Relaxed structures: HgSe

Hydrostatic pressure was applied to HgSe. The atoms and the lattice relaxed at each pressure.

HgSe (Fm-3m), unstable to distortion according to a learned potential, relaxed in r2SCAN (VASP):
{"group": "Fm-3m", "cell": {"a": 5.75}, "sites": [["Hg", "4a", 0, 0, 0], ["Se", "4b", 0, 0, 0.5]]}

HgSe (Fm-3m), unstable to distortion according to a learned potential, relaxed in optB88-vdW (Quantum ESPRESSO):
{"group": "Fm-3m", "cell": {"a": 5.796}, "sites": [["Hg", "4a", 0, 0, 0], ["Se", "4b", 0, 0, 0.5]]}

HgSe (Fm-3m), unstable to distortion according to a learned potential, relaxed in mBEEF (VASP):
{"group": "Fm-3m", "cell": {"a": 5.738}, "sites": [["Hg", "4a", 0, 0, 0], ["Se", "4b", 0, 0, 0.5]]}

HgSe (Fm-3m), at 1.5 GPa, relaxed in r2SCAN (VASP):
{"group": "Fm-3m", "cell": {"a": 5.709}, "sites": [["Hg", "4a", 0, 0, 0], ["Se", "4b", 0, 0, 0.5]]}

HgSe (Fm-3m), at 1.5 GPa, relaxed in PBEsol (GPAW):
{"group": "Fm-3m", "cell": {"a": 5.643}, "sites": [["Hg", "4a", 0, 0, 0], ["Se", "4b", 0, 0, 0.5]]}

HgSe (Fm-3m), at 1.5 GPa, relaxed in optB88-vdW (Quantum ESPRESSO):
{"group": "Fm-3m", "cell": {"a": 5.75}, "sites": [["Hg", "4a", 0, 0, 0], ["Se", "4b", 0, 0, 0.5]]}

HgSe (Fm-3m), at 1.5 GPa, relaxed in mBEEF (VASP):
{"group": "Fm-3m", "cell": {"a": 5.693}, "sites": [["Hg", "4a", 0, 0, 0], ["Se", "4b", 0, 0, 0.5]]}

HgSe (Fm-3m), at 3 GPa, relaxed in r2SCAN (VASP):
{"group": "Fm-3m", "cell": {"a": 5.672}, "sites": [["Hg", "4a", 0, 0, 0], ["Se", "4b", 0, 0, 0.5]]}

HgSe (Fm-3m), at 3 GPa, relaxed in PBEsol (GPAW):
{"group": "Fm-3m", "cell": {"a": 5.609}, "sites": [["Hg", "4a", 0, 0, 0], ["Se", "4b", 0, 0, 0.5]]}

HgSe (Fm-3m), at 3 GPa, relaxed in optB88-vdW (Quantum ESPRESSO):
{"group": "Fm-3m", "cell": {"a": 5.709}, "sites": [["Hg", "4a", 0, 0, 0], ["Se", "4b", 0, 0, 0.5]]}

HgSe (Fm-3m), at 3 GPa, relaxed in mBEEF (VASP):
{"group": "Fm-3m", "cell": {"a": 5.652}, "sites": [["Hg", "4a", 0, 0, 0], ["Se", "4b", 0, 0, 0.5]]}

HgSe (Fm-3m), at 4.5 GPa, relaxed in r2SCAN (VASP):
{"group": "Fm-3m", "cell": {"a": 5.639}, "sites": [["Hg", "4a", 0, 0, 0], ["Se", "4b", 0, 0, 0.5]]}

HgSe (Fm-3m), at 4.5 GPa, relaxed in PBEsol (GPAW):
{"group": "Fm-3m", "cell": {"a": 5.578}, "sites": [["Hg", "4a", 0, 0, 0], ["Se", "4b", 0, 0, 0.5]]}

HgSe (Fm-3m), at 4.5 GPa, relaxed in optB88-vdW (Quantum ESPRESSO):
{"group": "Fm-3m", "cell": {"a": 5.673}, "sites": [["Hg", "4a", 0, 0, 0], ["Se", "4b", 0, 0, 0.5]]}

HgSe (Fm-3m), at 4.5 GPa, relaxed in mBEEF (VASP):
{"group": "Fm-3m", "cell": {"a": 5.616}, "sites": [["Hg", "4a", 0, 0, 0], ["Se", "4b", 0, 0, 0.5]]}

HgSe (Fm-3m), at 6 GPa, relaxed in r2SCAN (VASP):
{"group": "Fm-3m", "cell": {"a": 5.609}, "sites": [["Hg", "4a", 0, 0, 0], ["Se", "4b", 0, 0, 0.5]]}

HgSe (Fm-3m), at 6 GPa, relaxed in PBEsol (GPAW):
{"group": "Fm-3m", "cell": {"a": 5.55}, "sites": [["Hg", "4a", 0, 0, 0], ["Se", "4b", 0, 0, 0.5]]}

HgSe (Fm-3m), at 6 GPa, relaxed in optB88-vdW (Quantum ESPRESSO):
{"group": "Fm-3m", "cell": {"a": 5.64}, "sites": [["Hg", "4a", 0, 0, 0], ["Se", "4b", 0, 0, 0.5]]}

HgSe (Fm-3m), at 6 GPa, relaxed in mBEEF (VASP):
{"group": "Fm-3m", "cell": {"a": 5.583}, "sites": [["Hg", "4a", 0, 0, 0], ["Se", "4b", 0, 0, 0.5]]}
